Relaxed structures from a DFT study of P on O's site in Y2O3 (Ia-3)

They can include metastable forms and reference structures, such as a clean host or a free molecule. Learned potentials proposed many of the starting structures, and made any amorphous part.

A periodic cell (O95PY64, charge +4, atomic moments summing to 0.5 μB), relaxed in r2SCAN:
160
Lattice="-10.6087 -10.6087 0 -10.6087 0 -10.6087 0 -10.6087 -10.6087" pbc="T T T"
O -12.14 -11.989 -20.142
O -14.9 -14.437 -19.843
O -17.299 -16.951 -19.736
Y -13.623 -15.916 -18.57
Y -12.958 -10.601 -18.58
Y -15.922 -13.28 -18.216
Y -10.623 -7.932 -18.229
O -17.293 -14.87 -17.409
O -14.55 -11.666 -17.4
O -9.2 -9.533 -17.35
O -16.927 -19.736 -17.311
O -14.892 -17.392 -17.296
O -11.667 -12.12 -17.219
O -19.719 -17.275 -16.981
O -14.411 -14.525 -16.958
O -12.069 -9.271 -16.919
Y -10.54 -10.65 -16.109
Y -18.434 -18.784 -16.023
Y -13.351 -12.952 -15.959
Y -13.285 -18.226 -15.916
Y -15.915 -15.897 -15.908
Y -18.586 -13.602 -15.912
O -14.439 -19.838 -14.863
O -17.37 -17.262 -14.877
O -12.105 -14.48 -14.866
O -14.48 -9.236 -14.895
O -9.159 -11.97 -14.802
O -11.636 -6.818 -14.55
O -11.674 -17.388 -14.544
O -9.214 -14.943 -14.452
O -16.967 -14.408 -14.533
O -14.891 -12.127 -14.545
O -6.712 -9.524 -14.455
O -14.538 -16.945 -14.417
O -19.853 -14.88 -14.428
O -11.982 -11.514 -14.142
Y -10.593 -13.521 -13.662
Y -15.897 -18.538 -13.595
Y -18.219 -15.893 -13.272
P -11.014 -10.603 -13.252
Y -3.012 -10.616 -13.263
Y -8.19 -10.534 -13.302
Y -12.945 -5.298 -13.276
Y -12.945 -15.947 -13.24
Y -13.972 -10.616 -13.247
Y -10.629 -18.575 -12.927
Y -15.963 -13.301 -12.884
Y -5.317 -13.287 -12.937
Y -10.529 -7.749 -12.934
O -10.304 -11.654 -12.29
O -11.976 -9.788 -12.278
O -12.014 -20.178 -12.093
O -9.25 -16.956 -12.102
O -14.52 -14.856 -12.086
O -6.857 -11.702 -12.074
O -17.312 -11.65 -12.093
O -9.228 -6.278 -12.072
O -11.599 -14.436 -11.986
O -20.205 -12.108 -11.972
O -14.9 -9.097 -11.973
O -4.293 -9.122 -11.983
O -6.351 -6.782 -11.99
O -11.688 -3.84 -11.978
O -12.127 -17.297 -11.652
O -3.882 -11.992 -11.658
O -9.166 -9.201 -11.722
O -12.079 -6.774 -11.688
O -6.801 -14.555 -11.649
O -17.421 -14.535 -11.64
O -14.496 -11.992 -11.613
Y -7.979 -18.233 -10.614
Y -10.626 -15.955 -10.587
Y -15.908 -15.904 -10.598
Y -13.254 -13.58 -10.606
Y -18.603 -12.921 -10.605
Y -15.983 -10.62 -10.554
Y -5.309 -10.582 -10.608
Y -0.024 -10.605 -10.603
Y -13.36 -8.253 -10.568
Y -2.668 -8.3 -10.608
Y -7.938 -7.575 -10.601
Y -10.638 -5.286 -10.571
Y -13.295 -2.99 -10.609
Y -7.808 -13.012 -10.467
Y -10.538 -10.476 -10.312
O -9.125 -14.536 -9.577
O -12.064 -11.921 -9.564
O -6.84 -9.237 -9.587
O -14.423 -6.684 -9.577
O -3.827 -6.683 -9.561
O -9.153 -3.928 -9.553
O -17.439 -9.233 -9.545
O -11.721 -9.039 -9.251
O -9.572 -17.415 -9.226
O -14.859 -14.399 -9.237
O -16.994 -12.107 -9.213
O -6.317 -12.115 -9.218
O -9.182 -11.694 -9.188
O -1.076 -9.114 -9.206
O -9.58 -6.817 -9.236
O -11.999 -14.848 -9.118
O -3.963 -9.574 -9.114
O -14.565 -9.548 -9.116
O -6.695 -6.341 -9.12
O -12.018 -4.262 -9.113
O -9.266 -1.039 -9.075
Y -10.634 -13.286 -8.291
Y -15.941 -7.941 -8.298
Y -5.318 -7.939 -8.3
Y -10.631 -2.671 -8.303
Y -8.299 -15.911 -7.965
Y -18.225 -10.625 -7.955
Y -8.31 -5.304 -7.96
Y -3.006 -5.304 -7.959
Y -12.975 -10.607 -7.923
Y -7.606 -10.591 -7.941
Y -10.633 -7.932 -7.595
Y -5.314 -2.667 -7.616
O -9.267 -9.587 -6.851
O -14.559 -11.662 -6.8
O -1.39 -6.365 -6.803
O -12.01 -6.342 -6.803
O -6.7 -4.262 -6.796
O -9.574 -14.417 -6.695
O -11.681 -12.108 -6.695
O -6.377 -9.119 -6.698
O -4.265 -6.813 -6.686
O -9.581 -3.802 -6.671
O -6.817 -11.989 -6.369
O -12.127 -9.231 -6.362
O -9.139 -6.691 -6.359
O -3.829 -3.936 -6.352
O -6.823 -1.377 -6.325
Y -10.623 -5.347 -5.35
Y -10.615 -15.899 -5.323
Y -13.276 -12.935 -5.3
Y -15.9 -10.619 -5.316
Y -10.637 -10.625 -5.303
Y -5.364 -10.602 -5.348
Y -7.99 -8.312 -5.306
Y -2.664 -7.625 -5.312
Y -5.308 -5.314 -5.321
Y -7.937 -3.015 -5.318
O -9.141 -11.995 -4.261
O -6.813 -6.699 -4.279
O -1.513 -3.946 -4.261
O -9.591 -9.12 -3.943
O -6.364 -3.834 -3.926
O -4.292 -1.499 -3.927
O -12.011 -11.668 -3.813
O -6.698 -9.581 -3.819
O -3.929 -6.363 -3.826
Y -10.627 -13.271 -2.987
Y -5.353 -7.929 -3.028
Y -8.327 -10.617 -2.652
Y -7.608 -5.349 -2.653
O -3.947 -4.268 -1.512
O -6.359 -6.813 -1.387
O -9.144 -9.235 -1.046
Y -5.315 -5.321 -0.014

A periodic cell (O47PY32, charge +5), relaxed in r2SCAN:
80
Lattice="0 0 -10.6087 0 10.6087 0 10.6087 0 0" pbc="T T T"
Y 7.908 2.274 -10.596
Y 10.604 5.352 -10.573
Y 0.042 10.541 -10.594
O 3.823 1.37 -9.596
O 6.806 3.905 -9.595
O 1.522 6.703 -9.598
O 9.129 9.186 -9.618
O 6.346 6.788 -9.256
O 6.684 1.004 -9.156
O 3.953 4.271 -9.156
O 4.291 9.108 -9.246
O 9.522 1.413 -9.086
O 1.127 3.848 -9.087
O 9.245 6.346 -9.096
O 1.391 9.561 -9.09
Y 5.326 2.645 -8.372
Y 0.017 7.94 -8.356
Y 2.429 5.448 -8.116
Y 8.205 10.43 -8.134
Y 7.593 5.304 -7.999
Y 3.046 10.578 -7.993
Y 0.003 2.647 -7.723
Y 5.317 7.941 -7.634
O 9.199 4.197 -6.81
O 3.939 6.34 -6.793
O 6.696 9.549 -6.796
O 1.452 1.078 -6.725
O 4.392 1.441 -6.736
O 6.265 3.835 -6.717
O 1.072 6.745 -6.737
O 9.552 9.127 -6.747
O 6.832 6.681 -6.362
O 3.807 9.208 -6.356
O 9.672 1.749 -5.63
O 0.983 3.528 -5.642
Y 2.964 2.273 -5.408
Y 7.722 3.042 -5.355
Y 10.471 5.558 -5.402
Y 0.14 10.3 -5.432
Y 5.324 5.371 -5.298
Y 2.705 7.588 -5.297
Y 7.921 8.295 -5.293
Y 5.32 10.521 -5.306
P 0.088 2.577 -4.727
O 6.785 1.361 -4.324
O 3.839 3.94 -4.326
O 9.057 6.658 -4.211
O 1.57 9.255 -4.216
O 9.735 3.612 -3.965
O 1.316 6.343 -3.868
O 4.25 6.797 -3.921
O 6.383 9.105 -3.921
O 9.317 9.567 -3.874
O 3.828 1.065 -3.848
O 6.755 4.237 -3.824
Y 5.311 2.647 -2.979
Y 0.011 7.946 -2.932
Y 2.973 5.308 -2.663
Y 7.659 10.597 -2.666
Y 8.269 5.334 -2.573
Y 2.41 10.51 -2.56
Y 5.333 7.933 -2.32
Y 10.601 2.667 -1.967
O 6.703 6.329 -1.52
O 3.96 9.538 -1.511
O 9.253 1.023 -1.409
O 6.371 1.482 -1.419
O 4.257 3.805 -1.42
O 1.382 4.27 -1.401
O 9.576 6.772 -1.361
O 1.082 9.098 -1.351
O 1.52 1.359 -1.094
O 3.821 6.665 -1.061
O 6.827 9.226 -1.065
O 9.124 3.923 -1
Y 2.73 3 0
Y 5.323 5.296 -0.04
Y 7.936 7.592 -0.02
Y 2.714 8.283 -0.002
Y 5.321 10.59 -0.034

A periodic cell (O47PY32, charge +5), relaxed in HSE06:
80
Lattice="0 0 -10.6087 0 10.6087 0 10.6087 0 0" pbc="T T T"
Y 5.3 0.026 -10.562
Y 7.886 2.37 -10.571
Y 0.024 5.322 -10.55
Y 0.086 0.12 -10.362
Y 2.85 8.199 -10.448
O 3.801 1.382 -9.583
O 6.84 3.936 -9.582
O 1.513 6.699 -9.567
O 9.182 9.304 -9.558
O 9.54 1.56 -9.265
O 6.388 6.81 -9.251
O 1.077 3.802 -9.242
O 4.314 9.121 -9.201
O 1.447 9.56 -9.181
O 6.686 1.066 -9.142
O 3.961 4.277 -9.142
O 9.248 6.384 -9.132
Y 5.342 2.703 -8.332
Y 0.011 7.921 -8.322
Y 3.057 0.009 -7.967
Y 8.254 0.014 -7.968
Y 2.353 5.317 -7.976
Y 7.646 5.315 -7.973
Y 0.015 2.707 -7.612
Y 5.341 7.929 -7.623
O 4.336 1.501 -6.755
O 9.246 4.244 -6.809
O 3.961 6.354 -6.805
O 6.69 9.562 -6.799
O 1.453 1.08 -6.718
O 6.379 3.822 -6.699
O 1.075 6.819 -6.704
O 9.554 9.079 -6.665
O 9.188 1.327 -6.354
O 1.52 3.938 -6.383
O 6.838 6.696 -6.369
O 3.815 9.242 -6.371
Y 0.081 10.494 -5.567
Y 2.886 2.451 -5.518
Y 0.029 5.302 -5.39
Y 7.886 8.252 -5.369
Y 5.299 10.596 -5.378
Y 7.973 2.973 -5.325
Y 5.363 5.33 -5.322
Y 2.708 7.6 -5.335
O 6.702 1.386 -4.286
O 3.876 3.964 -4.3
O 9.142 6.735 -4.264
O 1.478 9.26 -4.223
O 9.675 3.786 -3.961
O 3.772 1.137 -3.898
O 1.426 6.294 -3.862
O 4.292 6.803 -3.933
O 6.348 9.118 -3.949
O 6.745 4.254 -3.833
O 9.295 9.76 -3.605
Y 0.042 7.708 -3.064
Y 5.308 2.732 -3.027
Y 7.303 0.008 -2.664
P 10.265 0.065 -2.727
Y 3.064 5.321 -2.669
Y 8.291 5.308 -2.664
Y 2.476 10.601 -2.66
Y 0.056 2.913 -2.253
Y 5.314 7.897 -2.306
O 0.357 9.621 -1.762
O 9.302 0.868 -1.745
O 1.419 4.353 -1.477
O 6.741 6.366 -1.507
O 6.343 1.507 -1.383
O 4.292 3.839 -1.405
O 9.642 6.773 -1.39
O 3.805 9.503 -1.446
O 1.488 1.429 -1.196
O 9.159 3.867 -1.073
O 3.868 6.681 -1.033
O 6.712 9.239 -1.044
Y 2.711 3.037 -0.009
Y 5.359 5.31 -0.012
Y 7.985 7.653 -0.014

A periodic cell (O47PY32, charge +4, net moment 1 μB), relaxed in HSE06:
80
Lattice="0 0 -10.6087 0 10.6087 0 10.6087 0 0" pbc="T T T"
Y 5.286 0.034 -10.574
Y 7.902 2.369 -10.584
Y 0.013 5.3 -10.574
Y 2.817 8.224 -10.485
Y 0.095 0.136 -10.336
O 3.8 1.388 -9.581
O 6.837 3.934 -9.591
O 1.499 6.7 -9.58
O 9.174 9.302 -9.539
O 9.528 1.572 -9.251
O 6.386 6.813 -9.256
O 1.077 3.811 -9.248
O 3.96 4.281 -9.151
O 4.306 9.115 -9.221
O 1.447 9.546 -9.174
O 6.679 1.067 -9.137
O 9.246 6.387 -9.138
Y 5.322 2.697 -8.317
Y 0.013 7.932 -8.31
Y 3.057 0.016 -7.96
Y 8.267 0.025 -7.954
Y 2.354 5.324 -7.985
Y 7.64 5.319 -7.982
Y 0.02 2.711 -7.623
Y 5.338 7.939 -7.628
O 1.429 1.066 -6.811
O 9.253 4.263 -6.823
O 3.96 6.365 -6.812
O 6.706 9.553 -6.809
O 4.31 1.494 -6.736
O 6.381 3.832 -6.71
O 1.075 6.816 -6.703
O 9.583 9.116 -6.634
O 1.53 3.945 -6.406
O 6.843 6.704 -6.373
O 3.825 9.244 -6.367
O 9.185 1.356 -6.35
Y 0.104 10.576 -5.514
Y 5.312 0.009 -5.378
Y 2.802 2.434 -5.431
Y 0.039 5.284 -5.382
Y 7.909 8.263 -5.363
Y 7.977 2.995 -5.333
Y 5.354 5.327 -5.332
Y 2.703 7.611 -5.338
O 6.766 1.39 -4.294
O 3.891 3.953 -4.305
O 9.154 6.734 -4.273
O 1.482 9.258 -4.216
O 9.613 3.825 -3.961
O 6.356 9.107 -3.954
O 3.929 1.084 -3.874
O 1.436 6.285 -3.867
O 4.287 6.801 -3.94
O 6.736 4.271 -3.843
O 9.276 9.711 -3.552
Y 0.051 7.704 -3.066
Y 5.329 2.72 -3.039
Y 7.299 0.001 -2.662
P 10.245 0.005 -2.659
Y 2.444 0.079 -2.709
Y 3.066 5.296 -2.68
Y 8.306 5.293 -2.666
Y 0.12 2.864 -2.346
Y 5.297 7.908 -2.309
O 9.281 0.823 -1.691
O 0.337 9.563 -1.694
O 1.42 4.341 -1.485
O 6.735 6.37 -1.51
O 3.777 9.53 -1.468
O 6.35 1.511 -1.381
O 4.299 3.827 -1.408
O 9.633 6.765 -1.394
O 1.47 1.417 -1.13
O 9.178 3.841 -1.103
O 3.856 6.681 -1.042
O 6.698 9.236 -1.037
Y 2.701 3.035 -0.013
Y 5.353 5.313 -0.019
Y 7.983 7.656 -0.017

A periodic cell (O47PY32, charge +3), relaxed in HSE06:
80
Lattice="0 0 -10.6087 0 10.6087 0 10.6087 0 0" pbc="T T T"
Y 5.31 0.013 -10.566
Y 7.938 2.353 -10.598
Y 0.029 5.354 -10.555
Y 7.965 7.622 -10.605
Y 0.116 10.504 -10.579
Y 2.778 8.202 -10.514
O 3.81 1.395 -9.586
O 6.852 3.929 -9.578
O 9.171 9.238 -9.601
O 1.519 6.677 -9.511
O 9.605 1.476 -9.346
O 1.072 3.822 -9.238
O 6.359 6.798 -9.228
O 4.312 9.171 -9.188
O 6.713 1.085 -9.145
O 3.953 4.266 -9.131
O 9.243 6.365 -9.11
O 1.394 9.587 -9.062
Y 5.346 2.696 -8.333
Y 0.018 7.927 -8.307
Y 3.029 0.017 -7.982
Y 8.287 0.006 -8.029
Y 7.632 5.323 -7.956
Y 2.347 5.315 -7.948
Y 0.001 2.701 -7.646
Y 5.319 7.962 -7.62
O 9.238 4.263 -6.795
O 3.949 6.372 -6.786
O 6.679 9.592 -6.809
O 1.431 1.121 -6.719
O 4.307 1.529 -6.738
O 6.368 3.836 -6.69
O 1.07 6.83 -6.677
O 9.535 9.091 -6.698
O 9.147 1.361 -6.418
O 1.49 3.954 -6.353
O 3.793 9.257 -6.361
O 6.831 6.718 -6.347
Y 0.041 10.535 -5.581
Y 2.835 2.428 -5.472
Y 5.266 0.002 -5.366
Y 7.966 2.995 -5.316
Y 5.348 5.348 -5.308
Y 0.005 5.369 -5.339
Y 2.676 7.628 -5.315
Y 7.909 8.297 -5.346
O 6.665 1.416 -4.299
O 3.844 3.983 -4.29
O 1.436 9.295 -4.26
O 9.148 6.802 -4.222
O 6.328 9.133 -3.957
O 3.731 1.119 -3.868
O 9.639 3.853 -3.946
O 4.279 6.828 -3.926
O 6.721 4.274 -3.822
O 1.402 6.374 -3.809
O 9.2 9.861 -3.764
Y 5.264 2.727 -3.021
Y 0.111 7.894 -2.894
P 10.211 0.18 -2.819
Y 7.283 0.038 -2.675
Y 3.041 5.359 -2.655
Y 8.304 5.365 -2.669
Y 2.393 10.477 -2.56
Y 0.021 2.921 -2.264
Y 5.33 7.922 -2.295
O 9.2 1.054 -1.833
O 1.412 4.355 -1.471
O 6.722 6.356 -1.491
O 4.014 9.571 -1.486
O 6.331 1.537 -1.381
O 4.26 3.842 -1.395
O 9.581 6.795 -1.359
O 1.292 8.882 -1.253
O 1.453 1.407 -1.188
O 9.159 3.921 -1.057
O 3.889 6.676 -1.039
O 6.795 9.245 -1.039
Y 2.681 3.022 -0.007
Y 5.344 5.302 -0.008

A periodic cell (O47PY32, charge +2, net moment 1 μB), relaxed in HSE06:
80
Lattice="0 0 -10.6087 0 10.6087 0 10.6087 0 0" pbc="T T T"
Y 7.925 2.278 -10.568
Y 2.697 3.012 -10.574
Y 7.955 7.606 -10.604
Y 2.671 8.276 -10.59
Y 0 10.559 -10.572
Y 0.012 5.344 -10.543
O 3.812 1.371 -9.559
O 6.8 3.915 -9.556
O 1.493 6.7 -9.555
O 9.14 9.197 -9.587
O 9.587 1.477 -9.23
O 1.044 3.795 -9.213
O 6.358 6.783 -9.235
O 4.258 9.115 -9.229
O 6.667 1.026 -9.144
O 3.947 4.26 -9.129
O 9.232 6.348 -9.09
O 1.383 9.569 -9.089
Y 5.324 2.648 -8.342
Y 0.004 7.947 -8.324
Y 2.367 5.337 -7.988
Y 7.615 5.301 -7.96
Y 8.231 10.547 -8.016
Y 3.01 10.587 -7.954
Y 10.606 2.633 -7.557
Y 5.304 7.941 -7.624
O 3.944 6.362 -6.77
O 6.661 9.525 -6.78
O 1.417 1.042 -6.659
O 4.333 1.477 -6.719
O 6.324 3.799 -6.69
O 9.227 4.245 -6.736
O 1.069 6.848 -6.685
O 9.515 9.031 -6.706
O 8.964 1.254 -6.463
O 1.615 4.013 -6.417
O 6.804 6.664 -6.359
O 3.816 9.23 -6.35
Y 2.87 2.417 -5.448
Y 7.854 2.914 -5.403
Y 0.059 5.423 -5.405
Y 10.504 10.439 -5.445
Y 5.341 5.337 -5.286
Y 2.689 7.636 -5.293
Y 7.91 8.254 -5.291
Y 5.304 10.565 -5.3
P 0.133 2.525 -4.56
O 6.748 1.356 -4.255
O 3.891 3.953 -4.259
O 9.13 6.614 -4.251
O 1.471 9.319 -4.25
O 3.806 1.095 -3.853
O 4.267 6.801 -3.912
O 6.343 9.106 -3.912
O 9.722 3.625 -3.845
O 6.781 4.213 -3.831
O 1.384 6.371 -3.832
O 9.222 9.529 -3.841
Y 5.315 2.653 -2.984
Y 0 7.951 -2.978
Y 3 5.303 -2.646
Y 8.285 5.329 -2.6
Y 2.378 10.53 -2.588
Y 7.617 10.599 -2.646
Y 5.32 7.937 -2.297
Y 10.601 2.683 -1.911
O 6.703 6.332 -1.507
O 3.932 9.547 -1.503
O 9.222 1.019 -1.429
O 6.344 1.474 -1.382
O 4.27 3.817 -1.382
O 1.398 4.301 -1.404
O 9.565 6.795 -1.369
O 1.075 9.092 -1.365
O 1.528 1.354 -1.084
O 9.087 3.956 -0.982
O 3.828 6.678 -1.039
O 6.795 9.218 -1.041
Y 5.319 5.299 -0.005
Y 5.303 10.597 -0.004

A periodic cell (O47PY32, charge +1), relaxed in HSE06:
80
Lattice="0 0 -10.6087 0 10.6087 0 10.6087 0 0" pbc="T T T"
Y 7.923 2.272 -10.558
Y 2.697 3.011 -10.574
Y 7.962 7.597 -10.606
Y 2.665 8.284 -10.594
Y 10.606 10.551 -10.566
Y 0.011 5.347 -10.544
O 3.81 1.371 -9.55
O 1.482 6.717 -9.564
O 9.144 9.185 -9.583
O 6.805 3.91 -9.534
O 9.594 1.475 -9.242
O 1.04 3.794 -9.246
O 6.366 6.777 -9.23
O 4.259 9.111 -9.228
O 6.658 1.022 -9.14
O 3.964 4.257 -9.137
O 9.234 6.349 -9.083
O 1.384 9.56 -9.083
Y 5.327 2.647 -8.31
Y 0.004 7.939 -8.286
Y 2.389 5.36 -8.014
Y 8.228 10.539 -8.015
Y 7.634 5.287 -7.937
Y 3.006 10.592 -7.938
Y 0.015 2.631 -7.568
Y 5.312 7.941 -7.619
O 3.957 6.367 -6.772
O 6.657 9.524 -6.775
O 1.404 1.025 -6.683
O 4.314 1.477 -6.706
O 6.364 3.786 -6.668
O 9.261 4.241 -6.737
O 1.073 6.814 -6.664
O 9.505 9.052 -6.696
O 8.95 1.273 -6.52
O 1.686 4.007 -6.534
O 6.809 6.66 -6.356
O 3.818 9.226 -6.346
Y 2.801 2.456 -5.437
Y 10.473 10.509 -5.407
Y 7.944 2.902 -5.349
Y 0.128 5.284 -5.343
Y 5.354 5.321 -5.284
Y 2.682 7.629 -5.293
Y 7.929 8.243 -5.286
Y 5.297 10.578 -5.296
P 0.164 2.496 -4.462
O 3.888 3.958 -4.261
O 9.158 6.604 -4.265
O 1.464 9.323 -4.254
O 6.763 1.351 -4.248
O 4.275 6.798 -3.909
O 6.342 9.104 -3.909
O 3.811 1.093 -3.845
O 9.663 3.684 -3.801
O 6.761 4.219 -3.816
O 1.41 6.368 -3.814
O 9.207 9.508 -3.826
Y 5.314 2.649 -2.995
Y 0.003 7.941 -2.997
Y 3.005 5.293 -2.638
Y 8.31 5.308 -2.622
Y 2.361 10.545 -2.598
Y 7.623 10.598 -2.64
Y 5.322 7.935 -2.296
Y 10.584 2.68 -1.899
O 6.711 6.331 -1.509
O 3.924 9.552 -1.507
O 9.203 1.005 -1.398
O 6.336 1.474 -1.379
O 4.279 3.811 -1.382
O 1.403 4.311 -1.395
O 9.568 6.796 -1.375
O 1.071 9.092 -1.37
O 1.524 1.351 -1.067
O 9.072 3.962 -0.951
O 3.836 6.676 -1.027
O 6.791 9.217 -1.031
Y 5.34 5.29 -0.005
Y 5.294 10.601 -0.003

A periodic cell (O47PY32, net moment 1 μB), relaxed in HSE06:
80
Lattice="0 0 -10.6087 0 10.6087 0 10.6087 0 0" pbc="T T T"
Y 7.908 2.282 -10.555
Y 2.672 3.019 -10.569
Y 5.321 5.302 -10.605
Y 7.946 7.611 -10.597
Y 10.602 10.578 -10.571
Y 10.605 5.367 -10.539
O 3.823 1.377 -9.576
O 1.486 6.716 -9.564
O 9.132 9.204 -9.579
O 6.785 3.916 -9.524
O 4.276 9.085 -9.266
O 9.569 1.488 -9.23
O 1.025 3.813 -9.231
O 6.365 6.765 -9.217
O 6.657 1.021 -9.142
O 3.945 4.258 -9.117
O 9.226 6.36 -9.072
O 1.391 9.536 -9.122
Y 5.334 2.648 -8.307
Y 0.007 7.935 -8.288
Y 2.348 5.35 -7.986
Y 3.036 10.57 -7.983
Y 8.243 10.564 -7.997
Y 7.642 5.272 -7.918
Y 0.029 2.613 -7.574
Y 5.313 7.93 -7.619
O 1.428 0.981 -6.882
O 3.952 6.348 -6.78
O 6.665 9.522 -6.79
O 4.351 1.429 -6.738
O 6.384 3.776 -6.652
O 9.275 4.223 -6.719
O 1.058 6.796 -6.652
O 9.498 9.045 -6.727
O 9.011 1.288 -6.472
O 1.643 3.979 -6.493
O 6.81 6.656 -6.354
O 3.824 9.203 -6.357
Y 2.828 2.418 -5.482
Y 10.56 10.481 -5.461
Y 8.02 2.923 -5.264
Y 5.354 5.303 -5.285
Y 2.674 7.605 -5.297
Y 7.947 8.252 -5.296
Y 5.311 10.569 -5.3
Y 0.101 5.202 -5.245
P 0.49 2.18 -4.294
O 3.88 3.941 -4.282
O 9.155 6.649 -4.263
O 1.489 9.284 -4.272
O 6.781 1.351 -4.242
O 3.863 1.069 -3.866
O 4.276 6.785 -3.913
O 6.356 9.096 -3.915
O 9.226 9.521 -3.854
O 9.526 3.841 -3.761
O 6.706 4.24 -3.794
O 1.411 6.362 -3.795
Y 5.31 2.643 -3.004
Y 0.002 7.953 -3.007
Y 7.646 10.605 -2.654
Y 2.3 0.017 -2.643
Y 3 5.275 -2.645
Y 8.289 5.334 -2.628
Y 5.301 7.951 -2.304
Y 10.525 2.752 -1.903
O 6.672 6.363 -1.482
O 3.897 9.584 -1.533
O 9.179 1.027 -1.382
O 6.335 1.481 -1.385
O 4.267 3.806 -1.379
O 1.393 4.348 -1.371
O 9.558 6.83 -1.365
O 1.049 9.134 -1.394
O 1.485 1.392 -1.029
O 3.817 6.678 -1.04
O 6.788 9.228 -1.044
O 9.024 4.012 -0.903
Y 5.29 -0.001 -0.03
Y 2.647 8.299 -0.021

A periodic cell (O47PY32, charge -1), relaxed in HSE06:
80
Lattice="0 0 -10.6087 0 10.6087 0 10.6087 0 0" pbc="T T T"
Y 7.912 2.294 -10.562
Y 2.642 3.016 -10.572
Y 5.299 5.306 -10.597
Y 7.936 7.622 -10.587
Y -0.001 10.605 -10.586
Y 10.589 5.368 -10.548
O 3.83 1.379 -9.587
O 1.481 6.713 -9.57
O 9.125 9.218 -9.579
O 6.774 3.921 -9.521
O 4.283 9.076 -9.273
O 9.555 1.498 -9.226
O 1.011 3.83 -9.224
O 6.358 6.761 -9.207
O 6.663 1.025 -9.142
O 3.929 4.255 -9.105
O 9.216 6.364 -9.069
O 1.395 9.526 -9.14
Y 5.333 2.645 -8.311
Y 0.007 7.939 -8.295
Y 2.318 5.343 -7.974
Y 3.047 10.565 -8.001
Y 8.261 10.582 -7.987
Y 7.639 5.269 -7.91
Y 0.029 2.613 -7.576
Y 5.311 7.928 -7.613
O 1.426 0.982 -6.979
O 4.374 1.397 -6.757
O 3.947 6.336 -6.788
O 6.674 9.521 -6.804
O 9.271 4.224 -6.711
O 1.05 6.791 -6.657
O 9.499 9.046 -6.746
O 6.383 3.774 -6.649
O 1.611 3.965 -6.47
O 9.046 1.307 -6.446
O 6.809 6.656 -6.35
O 3.825 9.192 -6.357
Y 2.842 2.399 -5.493
Y 0.009 10.484 -5.469
Y 5.348 5.295 -5.285
Y 2.664 7.585 -5.298
Y 7.967 8.262 -5.306
Y 5.326 10.568 -5.299
Y 8.043 2.945 -5.225
Y 0.08 5.157 -5.191
O 3.881 3.934 -4.288
O 9.157 6.685 -4.265
O 1.501 9.219 -4.279
O 6.812 1.354 -4.238
P 0.758 1.93 -4.156
O 3.956 1.036 -3.858
O 4.272 6.777 -3.913
O 6.367 9.087 -3.919
O 9.232 9.525 -3.862
O 9.421 3.946 -3.753
O 6.663 4.259 -3.781
O 1.407 6.339 -3.787
Y 5.312 2.635 -3.003
Y 0.007 7.961 -3.016
Y 2.275 0.062 -2.691
Y 2.994 5.253 -2.651
Y 7.662 10.605 -2.661
Y 8.26 5.373 -2.631
Y 5.284 7.962 -2.307
Y 10.493 2.788 -1.987
O 6.636 6.388 -1.455
O 3.906 9.58 -1.521
O 9.17 1.049 -1.388
O 6.339 1.485 -1.383
O 4.256 3.798 -1.372
O 1.376 4.358 -1.372
O 9.545 6.853 -1.357
O 1.04 9.152 -1.404
O 1.461 1.412 -0.982
O 3.797 6.672 -1.046
O 6.794 9.236 -1.049
O 8.997 4.037 -0.9
Y 5.291 0.002 -0.042
Y 2.637 8.31 -0.041

A periodic cell (O47PY32, charge +5), relaxed in DD-RSH-CAM:
80
Lattice="0 0 -10.6087 0 10.6087 0 10.6087 0 0" pbc="T T T"
Y 5.302 0.028 -10.559
Y 7.883 2.374 -10.564
Y 0.026 5.325 -10.55
Y 0.08 0.11 -10.364
Y 2.864 8.193 -10.436
O 3.809 1.386 -9.579
O 6.832 3.932 -9.576
O 1.508 6.702 -9.563
O 9.187 9.296 -9.554
O 9.54 1.549 -9.268
O 1.08 3.812 -9.237
O 6.389 6.801 -9.246
O 4.318 9.127 -9.196
O 1.451 9.557 -9.19
O 6.69 1.071 -9.145
O 3.957 4.273 -9.147
O 9.246 6.385 -9.137
Y 5.338 2.703 -8.332
Y 0.012 7.917 -8.322
Y 3.064 0.008 -7.969
Y 8.256 0.012 -7.97
Y 2.351 5.317 -7.974
Y 7.64 5.315 -7.971
Y 0.013 2.709 -7.614
Y 5.337 7.927 -7.619
O 4.333 1.495 -6.757
O 9.244 4.242 -6.803
O 3.957 6.357 -6.797
O 6.693 9.556 -6.795
O 1.455 1.079 -6.721
O 6.383 3.829 -6.701
O 1.077 6.811 -6.706
O 9.551 9.083 -6.669
O 9.193 1.331 -6.363
O 1.514 3.933 -6.384
O 6.831 6.699 -6.371
O 3.82 9.238 -6.372
Y 0.083 10.493 -5.577
Y 2.891 2.451 -5.525
Y 0.031 5.3 -5.388
Y 7.883 8.251 -5.374
Y 5.301 10.594 -5.382
Y 7.972 2.979 -5.328
Y 5.359 5.328 -5.322
Y 2.708 7.593 -5.337
O 6.698 1.387 -4.283
O 3.884 3.957 -4.299
O 9.147 6.744 -4.262
O 1.472 9.254 -4.226
O 9.671 3.797 -3.953
O 3.765 1.139 -3.904
O 1.428 6.299 -3.862
O 4.29 6.798 -3.925
O 6.353 9.122 -3.948
O 6.75 4.254 -3.838
O 9.298 9.778 -3.605
Y 0.041 7.713 -3.069
Y 5.311 2.732 -3.031
Y 7.297 0.008 -2.663
P 10.247 0.064 -2.728
Y 3.069 5.319 -2.669
Y 8.3 5.309 -2.663
Y 2.472 10.604 -2.66
Y 5.319 7.894 -2.299
Y 0.055 2.916 -2.243
O 9.306 0.864 -1.76
O 0.346 9.643 -1.783
O 1.423 4.35 -1.472
O 6.748 6.365 -1.499
O 6.349 1.503 -1.382
O 4.291 3.843 -1.41
O 9.641 6.773 -1.393
O 3.794 9.497 -1.439
O 1.482 1.432 -1.192
O 9.162 3.865 -1.07
O 3.877 6.682 -1.035
O 6.708 9.237 -1.047
Y 2.713 3.042 -0.009
Y 5.356 5.309 -0.009
Y 7.979 7.644 -0.008
